Relaxed structures from a DFT study of Ti on C's site in C (Fd-3m)

They can include metastable forms and reference structures, such as a clean host or a free molecule. Learned potentials proposed many of the starting structures, and made any amorphous part.

A periodic cell (C127Ti, charge +2, atomic moments summing to 1.7 μB), relaxed in r2SCAN:
128
Lattice="7.1195 -7.1195 0 7.1195 0 7.1195 0 -7.1195 7.1195" pbc="T T T"
C 4.858 -3.967 1.342
C 3.151 -2.26 1.335
C 6.38 -5.57 1.538
C 1.513 -0.697 1.469
C 7.577 -8.502 2.248
C 3.992 -4.886 2.233
C 2.234 -3.125 2.229
C 5.728 -6.669 2.262
C 6.676 -7.564 3.119
C 8.435 -5.799 3.124
C 3.112 -4.003 3.118
C 1.339 -2.253 3.142
C 4.898 -2.214 3.127
C 3.143 -0.461 3.145
C 4.86 -5.777 3.151
C 6.652 -3.961 3.159
C 7.565 -10.235 4.002
C 5.786 -8.458 4.002
C 9.351 -8.46 4.018
C 4.008 -6.676 4.003
C 7.559 -6.679 4.014
C 2.233 -4.891 3.997
C 5.776 -4.883 4.027
C 4.011 -3.108 4.011
C 6.675 -9.345 4.892
C 4.897 -7.566 4.891
C 8.455 -7.568 4.9
C 3.147 -5.787 4.863
C 6.671 -5.782 4.902
C 10.23 -5.788 4.893
C 1.335 -3.979 4.867
C 4.897 -3.994 4.907
C 8.451 -4.008 4.893
C 3.122 -2.22 4.901
C 6.679 -2.216 4.904
C 4.897 -0.439 4.9
C 7.576 -11.988 5.736
C 2.272 -6.674 5.727
C 5.786 -10.234 5.779
C 9.35 -10.222 5.779
C 4.014 -8.459 5.778
C 7.564 -8.453 5.785
C 11.135 -8.446 5.793
C 5.787 -6.676 5.785
C 9.345 -6.674 5.787
C 4.018 -4.89 5.78
C 7.566 -4.895 5.787
C 5.795 -3.104 5.795
C 1.488 -5.665 6.44
C 6.649 -0.477 6.644
C 6.675 -11.117 6.671
C 4.897 -9.346 6.671
C 8.455 -9.339 6.671
C 3.13 -7.571 6.666
C 6.674 -7.563 6.675
C 10.233 -7.562 6.676
C 4.9 -5.784 6.672
C 8.453 -5.785 6.675
C 12 -5.78 6.673
C 3.139 -3.978 6.662
C 6.677 -4.004 6.677
C 10.232 -4.007 6.671
C 4.896 -2.221 6.681
C 8.464 -2.237 6.672
C 9.38 -11.989 7.523
C 5.725 -11.969 7.563
C 4.007 -10.235 7.56
C 7.558 -10.223 7.559
C 11.136 -10.225 7.566
C 2.277 -8.513 7.561
C 5.788 -8.454 7.562
C 9.344 -8.451 7.564
C 12.917 -8.445 7.571
C 4.017 -6.682 7.557
C 7.567 -6.674 7.564
C 11.121 -6.671 7.566
C 5.79 -4.896 7.564
C 9.346 -4.895 7.563
C 7.572 -3.119 7.565
Ti 7.787 -13.505 7.877
C 8.434 -11.113 8.44
C 3.127 -5.8 8.44
C 6.67 -9.336 8.456
C 10.23 -9.345 8.45
C 4.901 -7.567 8.455
C 8.453 -7.562 8.454
C 12 -7.564 8.457
C 6.675 -5.785 8.454
C 10.228 -5.782 8.456
C 4.894 -4.007 8.451
C 8.456 -4.009 8.454
C 6.675 -2.237 8.455
C 11.125 -12.017 9.342
C 9.343 -10.237 9.341
C 12.905 -10.239 9.343
C 4.021 -8.459 9.349
C 7.567 -8.451 9.344
C 11.12 -8.457 9.344
C 5.79 -6.674 9.344
C 9.346 -6.674 9.343
C 7.568 -4.896 9.343
C 9.387 -13.836 9.374
C 7.516 -11.96 9.394
C 5.776 -10.211 9.355
C 10.228 -11.129 10.228
C 8.451 -9.344 10.231
C 12.011 -9.347 10.23
C 6.677 -7.561 10.235
C 10.232 -7.567 10.232
C 4.895 -5.787 10.232
C 8.455 -5.784 10.23
C 6.672 -4.008 10.231
C 11.137 -13.792 11.135
C 9.343 -12.016 11.119
C 12.905 -12.014 11.119
C 7.567 -10.217 11.141
C 11.124 -10.238 11.119
C 9.347 -8.459 11.117
C 5.795 -8.443 11.136
C 7.571 -6.673 11.121
C 12.011 -11.126 12.01
C 10.234 -9.348 12.009
C 8.463 -7.567 12.002
C 6.675 -5.782 12.002
C 12.918 -13.786 12.914
C 11.12 -12.013 12.899
C 9.347 -10.241 12.898
C 7.58 -8.442 12.916

A periodic cell (C127Ti, charge -2, atomic moments summing to 1.5 μB), relaxed in r2SCAN:
128
Lattice="7.1195 -7.1195 0 7.1195 0 7.1195 0 -7.1195 7.1195" pbc="T T T"
C 4.873 -3.982 1.321
C 3.139 -2.248 1.322
C 6.502 -5.613 1.507
C 1.511 -0.62 1.51
C 3.999 -4.892 2.226
C 2.227 -3.121 2.225
C 7.594 -8.488 2.258
C 5.754 -6.649 2.255
C 6.681 -7.561 3.113
C 4.872 -5.796 3.138
C 8.453 -5.79 3.111
C 3.115 -4.007 3.11
C 6.686 -3.981 3.137
C 1.327 -2.249 3.138
C 4.899 -2.224 3.11
C 3.141 -0.436 3.136
C 7.569 -10.235 4.003
C 5.785 -8.452 4.003
C 9.347 -8.457 4.009
C 4.003 -6.669 4.003
C 7.565 -6.674 4.001
C 2.227 -4.892 3.995
C 5.781 -4.893 4.009
C 4.005 -3.115 4.003
C 6.675 -9.345 4.892
C 4.894 -7.566 4.892
C 8.456 -7.566 4.893
C 3.14 -5.794 4.869
C 6.675 -5.785 4.894
C 10.236 -5.784 4.892
C 1.327 -3.981 4.868
C 4.899 -4.007 4.895
C 8.457 -4.003 4.891
C 3.115 -2.223 4.895
C 6.687 -2.248 4.868
C 4.872 -0.434 4.867
C 7.593 -11.982 5.747
C 2.253 -6.647 5.75
C 5.786 -10.235 5.785
C 9.347 -10.229 5.781
C 4.003 -8.452 5.786
C 7.563 -8.455 5.784
C 11.118 -8.457 5.78
C 5.783 -6.675 5.783
C 9.344 -6.674 5.782
C 4.01 -4.893 5.78
C 7.564 -4.894 5.782
C 5.781 -3.12 5.78
C 1.511 -5.61 6.495
C 6.501 -0.617 6.498
C 6.682 -11.127 6.676
C 4.894 -9.346 6.671
C 8.456 -9.344 6.673
C 3.112 -7.56 6.675
C 6.675 -7.565 6.673
C 10.235 -7.565 6.672
C 4.895 -5.785 6.673
C 8.456 -5.784 6.671
C 12.018 -5.79 6.677
C 3.139 -3.983 6.684
C 6.676 -4.005 6.671
C 10.237 -4.004 6.672
C 4.873 -2.249 6.684
C 8.452 -2.222 6.676
C 9.371 -11.986 7.535
C 12.875 -8.482 7.537
Ti 7.563 -13.795 7.561
C 5.756 -11.987 7.587
C 4.004 -10.235 7.568
C 7.564 -10.237 7.563
C 11.123 -10.234 7.556
C 2.252 -8.484 7.59
C 5.784 -8.455 7.562
C 9.344 -8.454 7.563
C 4 -6.676 7.562
C 7.564 -6.674 7.562
C 11.127 -6.676 7.562
C 5.784 -4.894 7.562
C 9.344 -4.895 7.562
C 7.564 -3.112 7.562
C 8.451 -11.127 8.448
C 12.019 -7.559 8.448
C 3.113 -5.79 8.448
C 6.682 -2.222 8.449
C 6.675 -9.345 8.453
C 10.236 -9.346 8.453
C 4.896 -7.565 8.452
C 8.456 -7.565 8.453
C 6.675 -5.785 8.452
C 10.236 -5.784 8.452
C 4.894 -4.004 8.453
C 8.456 -4.005 8.452
C 11.122 -12.017 9.339
C 5.781 -10.23 9.343
C 9.34 -10.236 9.339
C 12.905 -10.234 9.338
C 4.01 -8.457 9.344
C 7.565 -8.455 9.342
C 11.124 -8.452 9.338
C 5.784 -6.675 9.342
C 9.344 -6.675 9.341
C 7.563 -4.895 9.341
C 9.374 -13.822 9.374
C 7.539 -11.987 9.371
C 10.233 -11.126 10.231
C 8.456 -9.346 10.234
C 12.016 -9.343 10.231
C 6.675 -7.566 10.231
C 10.237 -7.565 10.232
C 4.894 -5.784 10.232
C 8.456 -5.784 10.231
C 6.674 -4.004 10.231
C 11.123 -13.799 11.122
C 9.339 -12.017 11.122
C 12.905 -12.017 11.121
C 7.559 -10.235 11.122
C 11.122 -10.234 11.122
C 5.781 -8.457 11.116
C 9.34 -8.452 11.121
C 7.564 -6.675 11.123
C 12.016 -11.126 12.013
C 10.233 -9.343 12.014
C 8.452 -7.561 12.013
C 6.681 -5.789 12.012
C 12.872 -13.82 12.871
C 11.124 -12.017 12.905
C 9.34 -10.233 12.906
C 7.539 -8.482 12.873

A periodic cell (C127Ti, charge -1, atomic moments summing to 0.8 μB), relaxed in r2SCAN:
128
Lattice="7.1195 -7.1195 0 7.1195 0 7.1195 0 -7.1195 7.1195" pbc="T T T"
C 4.867 -3.979 1.327
C 3.143 -2.247 1.325
C 6.491 -5.595 1.519
C 1.517 -0.594 1.478
C 7.589 -8.474 2.238
C 3.994 -4.893 2.225
C 2.228 -3.12 2.223
C 5.746 -6.654 2.256
C 6.682 -7.558 3.109
C 4.869 -5.792 3.137
C 8.459 -5.79 3.109
C 3.114 -4.007 3.112
C 6.685 -3.983 3.134
C 1.331 -2.243 3.127
C 4.9 -2.225 3.111
C 3.143 -0.44 3.131
C 7.569 -10.237 4.002
C 5.79 -8.454 3.999
C 9.347 -8.457 4.004
C 4.005 -6.674 4.003
C 7.568 -6.675 3.998
C 2.228 -4.896 3.999
C 5.784 -4.895 4.008
C 4.006 -3.117 4.002
C 6.679 -9.346 4.891
C 4.901 -7.567 4.89
C 8.457 -7.566 4.891
C 3.142 -5.794 4.872
C 6.679 -5.786 4.891
C 10.237 -5.787 4.891
C 1.331 -3.992 4.878
C 4.9 -4.009 4.893
C 8.459 -4.006 4.891
C 6.685 -2.25 4.87
C 3.113 -2.227 4.891
C 4.869 -0.442 4.867
C 7.588 -11.999 5.766
C 5.79 -10.237 5.784
C 9.347 -10.233 5.781
C 4.013 -8.456 5.782
C 7.567 -8.456 5.781
C 11.113 -8.461 5.778
C 2.266 -6.66 5.755
C 5.79 -6.677 5.78
C 9.344 -6.676 5.78
C 4.015 -4.896 5.779
C 7.567 -4.897 5.781
C 5.783 -3.125 5.779
C 1.516 -5.64 6.527
C 6.491 -0.639 6.485
C 6.681 -11.126 6.679
C 4.901 -9.347 6.671
C 8.457 -9.346 6.672
C 3.132 -7.568 6.671
C 6.679 -7.567 6.671
C 10.232 -7.568 6.67
C 4.904 -5.787 6.671
C 8.457 -5.786 6.671
C 12.008 -5.79 6.676
C 3.143 -3.987 6.678
C 6.679 -4.008 6.67
C 10.237 -4.006 6.672
C 4.867 -2.256 6.676
C 8.46 -2.228 6.675
C 9.387 -11.988 7.545
C 12.863 -8.496 7.538
Ti 7.497 -13.796 7.564
C 5.744 -11.977 7.585
C 4.005 -10.234 7.565
C 7.568 -10.237 7.564
C 11.124 -10.239 7.559
C 2.267 -8.485 7.578
C 5.789 -8.457 7.561
C 9.344 -8.457 7.562
C 4.015 -6.677 7.561
C 7.567 -6.676 7.562
C 11.119 -6.677 7.562
C 5.79 -4.897 7.561
C 9.344 -4.896 7.561
C 7.567 -3.116 7.56
C 8.46 -11.126 8.448
C 12.009 -7.564 8.447
C 6.681 -2.227 8.444
C 6.679 -9.345 8.453
C 10.237 -9.348 8.452
C 4.903 -7.567 8.452
C 8.457 -7.567 8.452
C 3.133 -5.786 8.452
C 6.679 -5.786 8.452
C 10.232 -5.786 8.453
C 4.901 -4.006 8.451
C 8.458 -4.007 8.452
C 11.133 -12.017 9.341
C 5.783 -10.228 9.344
C 9.346 -10.236 9.341
C 12.909 -10.236 9.339
C 4.015 -8.458 9.343
C 7.567 -8.456 9.342
C 11.124 -8.456 9.34
C 5.79 -6.677 9.342
C 9.344 -6.677 9.342
C 7.567 -4.897 9.342
C 9.386 -13.813 9.367
C 7.553 -11.987 9.368
C 10.239 -11.127 10.231
C 8.459 -9.347 10.232
C 12.02 -9.345 10.229
C 6.679 -7.567 10.232
C 10.237 -7.567 10.232
C 4.902 -5.787 10.233
C 8.457 -5.787 10.233
C 6.679 -4.007 10.232
C 11.125 -13.798 11.12
C 9.345 -12.017 11.12
C 12.909 -12.019 11.123
C 7.564 -10.236 11.121
C 11.128 -10.237 11.121
C 5.784 -8.459 11.115
C 9.345 -8.456 11.122
C 7.567 -6.678 11.125
C 12.02 -11.128 12.013
C 10.24 -9.346 12.012
C 8.458 -7.563 12.013
C 6.682 -5.795 12.014
C 12.865 -13.819 12.868
C 11.124 -12.017 12.902
C 9.346 -10.237 12.902
C 7.553 -8.485 12.874

A periodic cell (C127Ti, charge +1, atomic moments summing to 0.9 μB), relaxed in r2SCAN:
128
Lattice="7.1195 -7.1195 0 7.1195 0 7.1195 0 -7.1195 7.1195" pbc="T T T"
Ti 7.242 -6.906 0.676
C 4.867 -3.971 1.336
C 3.147 -2.251 1.326
C 1.564 -0.57 1.449
C 6.51 -5.503 1.538
C 7.612 -8.481 2.245
C 3.993 -4.884 2.228
C 2.235 -3.123 2.222
C 5.752 -6.627 2.268
C 6.693 -7.547 3.12
C 4.863 -5.767 3.146
C 8.467 -5.781 3.119
C 3.109 -4.007 3.118
C 6.674 -3.967 3.147
C 1.348 -2.246 3.131
C 4.895 -2.223 3.108
C 3.147 -0.441 3.135
C 7.57 -10.242 4.006
C 5.793 -8.45 3.997
C 9.355 -8.456 4.007
C 3.997 -6.674 4.012
C 7.577 -6.666 4.008
C 2.222 -4.9 4.007
C 5.782 -4.886 4.017
C 4.005 -3.117 4.002
C 6.685 -9.341 4.888
C 4.903 -7.561 4.89
C 8.463 -7.565 4.893
C 3.112 -5.793 4.897
C 6.68 -5.781 4.896
C 10.245 -5.784 4.89
C 1.332 -4.008 4.893
C 4.887 -4.012 4.897
C 8.466 -4.005 4.89
C 6.674 -2.261 4.852
C 3.11 -2.233 4.892
C 4.869 -0.451 4.856
C 7.568 -12.018 5.783
C 5.791 -10.228 5.777
C 9.343 -10.242 5.785
C 4.016 -8.454 5.776
C 7.57 -8.452 5.781
C 11.113 -8.461 5.77
C 2.224 -6.68 5.787
C 5.791 -6.673 5.782
C 9.35 -6.673 5.779
C 4 -4.902 5.787
C 7.573 -4.895 5.779
C 5.782 -3.132 5.771
C 6.516 -0.652 6.392
C 6.681 -11.111 6.669
C 4.904 -9.341 6.668
C 8.46 -9.343 6.67
C 3.132 -7.569 6.668
C 6.682 -7.563 6.669
C 10.235 -7.565 6.665
C 1.362 -5.764 6.65
C 4.901 -5.786 6.672
C 8.462 -5.785 6.669
C 12.02 -5.786 6.671
C 3.113 -4.011 6.678
C 6.681 -4.011 6.665
C 10.245 -4.006 6.669
C 4.863 -2.26 6.653
C 8.468 -2.236 6.666
C 12.873 -8.501 7.513
C 5.764 -11.96 7.57
C 9.343 -12.021 7.564
C 4.012 -10.233 7.559
C 7.57 -10.228 7.561
C 11.117 -10.246 7.558
C 2.284 -8.489 7.565
C 5.792 -8.452 7.558
C 9.349 -8.452 7.558
C 4.014 -6.676 7.56
C 7.571 -6.673 7.558
C 11.124 -6.669 7.553
C 5.791 -4.896 7.559
C 9.35 -4.895 7.557
C 7.577 -3.123 7.551
C 6.681 -9.338 8.45
C 10.242 -9.341 8.446
C 4.905 -7.564 8.449
C 8.46 -7.563 8.447
C 12.01 -7.549 8.435
C 6.682 -5.785 8.448
C 10.236 -5.781 8.45
C 4.903 -4.005 8.446
C 8.464 -4.009 8.449
C 6.693 -2.236 8.432
C 8.464 -11.11 8.455
C 3.131 -5.783 8.453
C 11.135 -12.011 9.338
C 5.785 -10.218 9.344
C 9.355 -10.227 9.339
C 12.913 -10.232 9.334
C 4.018 -8.456 9.34
C 7.571 -8.452 9.336
C 11.134 -8.452 9.337
C 5.792 -6.673 9.337
C 9.349 -6.673 9.336
C 7.57 -4.896 9.337
C 9.402 -13.802 9.37
C 7.578 -11.953 9.387
C 10.246 -11.12 10.228
C 8.464 -9.341 10.226
C 12.028 -9.339 10.223
C 6.681 -7.565 10.223
C 10.242 -7.56 10.226
C 4.904 -5.783 10.226
C 8.46 -5.786 10.227
C 6.684 -4.004 10.226
C 11.131 -13.794 11.118
C 9.357 -12.011 11.122
C 12.911 -12.013 11.113
C 7.577 -10.233 11.118
C 11.135 -10.231 11.116
C 5.785 -8.46 11.103
C 9.356 -8.454 11.112
C 7.57 -6.676 11.113
C 12.026 -11.121 12.006
C 10.246 -9.343 12.006
C 8.464 -7.57 11.995
C 6.681 -5.785 11.997
C 12.885 -13.806 12.846
C 7.579 -8.503 12.838
C 11.134 -12.012 12.897
C 9.357 -10.238 12.896

A periodic cell (C127Ti), relaxed in r2SCAN:
128
Lattice="7.1195 -7.1195 0 7.1195 0 7.1195 0 -7.1195 7.1195" pbc="T T T"
C 3.1 -2.222 1.347
C 4.853 -3.98 1.368
C 1.347 -0.464 1.368
C 6.51 -5.637 1.611
C 7.551 -8.45 2.234
C 2.207 -3.111 2.238
C 5.731 -6.669 2.307
C 3.98 -4.897 2.255
C 6.661 -7.57 3.144
C 8.445 -5.785 3.144
C 3.1 -4 3.13
C 1.316 -2.222 3.127
C 4.878 -2.225 3.13
C 3.099 -0.441 3.128
C 4.854 -5.796 3.169
C 6.67 -3.979 3.169
C 7.556 -10.227 4.014
C 5.776 -8.462 4.031
C 9.327 -8.453 4.017
C 3.995 -6.68 4.025
C 7.552 -6.679 4.029
C 2.224 -4.896 4.013
C 5.769 -4.896 4.038
C 3.991 -3.117 4.023
C 6.669 -9.35 4.918
C 4.889 -7.572 4.918
C 8.444 -7.568 4.915
C 3.139 -5.797 4.884
C 6.665 -5.789 4.92
C 10.226 -5.793 4.918
C 1.338 -3.982 4.885
C 4.886 -4.01 4.917
C 8.448 -4.013 4.918
C 6.669 -2.261 4.886
C 3.1 -2.225 4.908
C 4.856 -0.461 4.885
C 7.609 -11.981 5.766
C 5.78 -10.244 5.812
C 9.341 -10.228 5.801
C 4 -8.462 5.807
C 7.555 -8.459 5.807
C 11.1 -8.468 5.801
C 2.275 -6.666 5.768
C 5.776 -6.681 5.807
C 9.333 -6.682 5.807
C 4.005 -4.897 5.801
C 7.555 -4.902 5.808
C 5.769 -3.132 5.803
C 6.51 -0.704 6.542
C 1.576 -5.642 6.55
C 6.682 -11.123 6.711
C 4.888 -9.35 6.698
C 8.449 -9.347 6.695
C 3.117 -7.57 6.69
C 6.667 -7.57 6.697
C 10.221 -7.574 6.697
C 4.891 -5.79 6.695
C 8.446 -5.791 6.696
C 11.997 -5.805 6.711
C 3.137 -3.98 6.7
C 6.665 -4.015 6.695
C 10.227 -4.013 6.699
C 4.853 -2.263 6.702
C 8.446 -2.238 6.69
Ti 7.265 -13.52 7.308
C 5.734 -11.98 7.637
C 9.395 -11.98 7.574
C 3.982 -10.228 7.588
C 7.561 -10.234 7.594
C 11.114 -10.241 7.584
C 5.775 -8.459 7.587
C 9.333 -8.461 7.588
C 12.852 -8.521 7.575
C 2.207 -8.45 7.581
C 3.998 -6.677 7.584
C 7.556 -6.682 7.586
C 11.108 -6.688 7.593
C 5.776 -4.902 7.587
C 9.332 -4.901 7.586
C 7.552 -3.123 7.583
C 8.448 -11.127 8.477
C 10.226 -9.351 8.478
C 6.664 -9.346 8.479
C 4.886 -7.567 8.473
C 8.446 -7.571 8.478
C 12.001 -7.574 8.478
C 3.117 -5.784 8.477
C 6.667 -5.792 8.474
C 10.221 -5.79 8.478
C 4.888 -4.013 8.478
C 8.443 -4.01 8.473
C 6.66 -2.24 8.475
C 9.325 -13.795 9.355
C 7.544 -11.98 9.423
C 11.121 -12.02 9.369
C 5.769 -10.228 9.374
C 9.335 -10.239 9.368
C 12.896 -10.247 9.368
C 3.987 -8.452 9.359
C 7.556 -8.461 9.366
C 11.114 -8.464 9.369
C 5.776 -6.68 9.365
C 9.334 -6.681 9.366
C 7.555 -4.902 9.364
C 10.229 -11.132 10.258
C 8.448 -9.351 10.258
C 12.01 -9.354 10.259
C 6.666 -7.573 10.251
C 10.225 -7.573 10.256
C 4.889 -5.793 10.258
C 8.448 -5.79 10.252
C 6.67 -4.013 10.257
C 11.101 -13.802 11.134
C 7.553 -10.241 11.148
C 11.117 -10.243 11.149
C 5.769 -8.467 11.131
C 9.336 -8.463 11.146
C 7.562 -6.688 11.14
C 9.336 -12.021 11.15
C 12.898 -12.024 11.151
C 12.012 -11.135 12.042
C 10.229 -9.354 12.039
C 8.45 -7.57 12.034
C 6.683 -5.805 12.027
C 12.854 -13.85 12.886
C 11.118 -12.024 12.929
C 9.337 -10.245 12.927
C 7.545 -8.517 12.885

A periodic cell (C127Ti, charge +2, atomic moments summing to 1.7 μB), relaxed in r2SCAN:
128
Lattice="7.1195 -7.1195 0 7.1195 0 7.1195 0 -7.1195 7.1195" pbc="T T T"
C 3.1 -2.228 1.35
C 4.855 -3.98 1.37
C 1.345 -0.474 1.377
C 6.514 -5.634 1.608
C 7.548 -8.455 2.24
C 2.209 -3.112 2.239
C 5.743 -6.677 2.301
C 3.984 -4.896 2.253
C 6.659 -7.571 3.149
C 8.446 -5.786 3.149
C 3.099 -3.998 3.126
C 1.315 -2.225 3.13
C 4.874 -2.224 3.128
C 3.098 -0.444 3.131
C 4.851 -5.786 3.17
C 6.658 -3.979 3.168
C 7.551 -10.228 4.014
C 5.773 -8.463 4.032
C 9.328 -8.452 4.016
C 3.993 -6.685 4.03
C 7.555 -6.68 4.031
C 2.224 -4.892 4.008
C 5.773 -4.898 4.038
C 3.994 -3.117 4.022
C 6.665 -9.349 4.918
C 4.886 -7.572 4.92
C 8.442 -7.568 4.917
C 3.136 -5.775 4.884
C 6.664 -5.79 4.922
C 10.224 -5.793 4.919
C 1.345 -3.972 4.879
C 4.885 -4.008 4.913
C 8.445 -4.014 4.92
C 6.657 -2.264 4.884
C 3.098 -2.22 4.903
C 4.851 -0.466 4.883
C 7.596 -11.975 5.765
C 5.777 -10.242 5.808
C 9.344 -10.22 5.798
C 4.002 -8.464 5.807
C 7.555 -8.458 5.807
C 11.101 -8.468 5.8
C 2.263 -6.683 5.78
C 5.778 -6.681 5.808
C 9.334 -6.68 5.807
C 4.011 -4.894 5.801
C 7.556 -4.903 5.808
C 5.771 -3.134 5.803
C 1.619 -5.576 6.494
C 6.493 -0.717 6.533
C 6.68 -11.116 6.711
C 4.887 -9.351 6.7
C 8.447 -9.342 6.695
C 3.118 -7.574 6.698
C 6.665 -7.569 6.697
C 10.218 -7.573 6.695
C 4.89 -5.79 6.696
C 8.443 -5.792 6.697
C 11.992 -5.805 6.71
C 3.139 -3.974 6.683
C 6.664 -4.016 6.696
C 10.224 -4.014 6.699
C 4.848 -2.266 6.691
C 8.445 -2.245 6.694
Ti 7.298 -13.542 7.303
C 5.745 -11.99 7.628
C 9.387 -11.985 7.592
C 3.987 -10.232 7.586
C 7.562 -10.23 7.592
C 11.112 -10.243 7.591
C 2.212 -8.458 7.582
C 5.778 -8.458 7.587
C 9.336 -8.459 7.588
C 12.856 -8.518 7.586
C 4.003 -6.68 7.586
C 7.556 -6.68 7.587
C 11.108 -6.688 7.594
C 5.777 -4.902 7.587
C 9.334 -4.903 7.587
C 7.554 -3.127 7.586
C 8.444 -11.119 8.481
C 10.223 -9.35 8.48
C 6.664 -9.344 8.479
C 4.886 -7.57 8.476
C 8.444 -7.57 8.475
C 11.995 -7.574 8.481
C 3.118 -5.79 8.479
C 6.665 -5.792 8.475
C 10.218 -5.79 8.479
C 4.886 -4.014 8.479
C 8.442 -4.012 8.474
C 6.659 -2.244 8.478
C 9.329 -13.795 9.361
C 7.556 -11.987 9.422
C 11.12 -12.021 9.37
C 5.771 -10.227 9.373
C 9.338 -10.238 9.372
C 12.893 -10.246 9.369
C 3.988 -8.454 9.359
C 7.558 -8.459 9.366
C 11.112 -8.464 9.371
C 5.778 -6.68 9.365
C 9.335 -6.683 9.365
C 7.555 -4.901 9.364
C 8.447 -5.789 10.248
C 10.227 -11.132 10.261
C 12.004 -9.354 10.26
C 8.444 -9.35 10.258
C 6.663 -7.574 10.25
C 10.222 -7.572 10.258
C 4.887 -5.794 10.257
C 6.665 -4.013 10.255
C 11.105 -13.8 11.136
C 12.897 -12.022 11.149
C 7.56 -10.242 11.148
C 5.77 -8.469 11.131
C 9.337 -8.464 11.146
C 7.561 -6.686 11.137
C 9.339 -12.02 11.152
C 11.117 -10.243 11.151
C 12.008 -11.136 12.041
C 10.226 -9.353 12.04
C 8.441 -7.573 12.029
C 6.679 -5.806 12.024
C 12.857 -13.845 12.893
C 11.117 -12.023 12.929
C 9.338 -10.247 12.927
C 7.552 -8.517 12.895
